Relaxed structures: LaZr2Ir2

Films of LaZr2Ir2 with (100) faces were cut to different thicknesses. Each has the bulk's composition, and bare surfaces. Indices refer to the conventional cell of the ordered crystal (I4/mmm). The in-plane lattice was held at the bulk's, and all atoms relaxed.

The (100) surface of LaZr2Ir2 (I4/mmm), 4.5 Å film, relaxed in r2SCAN:
10
Lattice="10.9602 0 0 0 4.5648 0 0 0 15.2619" pbc="T T F"
Zr 2.532 0 6.424
Zr 8.429 0 6.424
La 5.48 2.282 6.585
Ir 1.264 2.282 7.035
Ir 9.696 2.282 7.035
Ir 4.216 0 8.227
Ir 6.744 0 8.227
La 0 0 8.676
Zr 2.949 2.282 8.838
Zr 8.012 2.282 8.838

The (100) surface of LaZr2Ir2 (I4/mmm), 4.5 Å film, relaxed in PBEsol:
10
Lattice="10.8585 0 0 0 4.5237 0 0 0 15.2619" pbc="T T F"
Zr 2.572 0 6.428
Zr 8.286 0 6.428
La 5.429 2.262 6.693
Ir 1.267 2.262 6.953
Ir 9.592 2.262 6.953
Ir 4.162 0 8.309
Ir 6.696 0 8.309
La 0 0 8.569
Zr 2.857 2.262 8.834
Zr 8.001 2.262 8.834

The (100) surface of LaZr2Ir2 (I4/mmm), 6.8 Å film, relaxed in r2SCAN:
15
Lattice="10.9602 0 0 0 4.5648 0 0 0 17.5237" pbc="T T F"
Zr 2.691 0 6.475
Zr 8.269 0 6.475
Ir 1.293 2.282 6.638
Ir 9.667 2.282 6.638
La 5.48 2.282 6.848
La 0 0 8.762
Ir 4.088 0 8.762
Ir 6.872 0 8.762
Zr 2.648 2.282 8.762
Zr 8.312 2.282 8.762
La 5.48 2.282 10.675
Ir 1.293 2.282 10.886
Ir 9.667 2.282 10.886
Zr 2.691 0 11.049
Zr 8.269 0 11.049

The (100) surface of LaZr2Ir2 (I4/mmm), 6.8 Å film, relaxed in PBEsol:
15
Lattice="10.8585 0 0 0 4.5237 0 0 0 17.5237" pbc="T T F"
Zr 2.671 0 6.485
Zr 8.187 0 6.485
Ir 1.284 2.262 6.654
Ir 9.575 2.262 6.654
La 5.429 2.262 6.862
La 0 0 8.762
Ir 4.065 0 8.762
Ir 6.794 0 8.762
Zr 2.639 2.262 8.762
Zr 8.219 2.262 8.762
La 5.429 2.262 10.662
Ir 1.284 2.262 10.87
Ir 9.575 2.262 10.87
Zr 2.671 0 11.039
Zr 8.187 0 11.039

The (100) surface of LaZr2Ir2 (I4/mmm), 9.0 Å film, relaxed in r2SCAN:
20
Lattice="10.9602 0 0 0 4.5648 0 0 0 19.7856" pbc="T T F"
Zr 2.663 0 6.446
Zr 8.297 0 6.446
Ir 1.273 2.282 6.707
Ir 9.687 2.282 6.707
La 5.48 2.282 6.825
Ir 4.141 0 8.591
Ir 6.819 0 8.591
La 0 0 8.695
Zr 2.697 2.282 8.758
Zr 8.263 2.282 8.758
Zr 2.783 0 11.027
Zr 8.177 0 11.027
La 5.48 2.282 11.09
Ir 1.339 2.282 11.194
Ir 9.621 2.282 11.194
La 0 0 12.961
Ir 4.207 0 13.079
Ir 6.753 0 13.079
Zr 2.817 2.282 13.34
Zr 8.143 2.282 13.34

The (100) surface of LaZr2Ir2 (I4/mmm), 9.0 Å film, relaxed in PBEsol:
20
Lattice="10.8585 0 0 0 4.5237 0 0 0 19.7856" pbc="T T F"
Zr 2.652 0 6.464
Zr 8.206 0 6.464
Ir 1.267 2.262 6.718
Ir 9.591 2.262 6.718
La 5.429 2.262 6.879
Ir 4.102 0 8.614
Ir 6.757 0 8.614
La 0 0 8.676
Zr 2.674 2.262 8.771
Zr 8.185 2.262 8.771
Zr 2.756 0 11.015
Zr 8.103 0 11.015
La 5.429 2.262 11.109
Ir 1.328 2.262 11.171
Ir 9.531 2.262 11.171
La 0 0 12.907
Ir 4.162 0 13.068
Ir 6.697 0 13.068
Zr 2.777 2.262 13.322
Zr 8.081 2.262 13.322
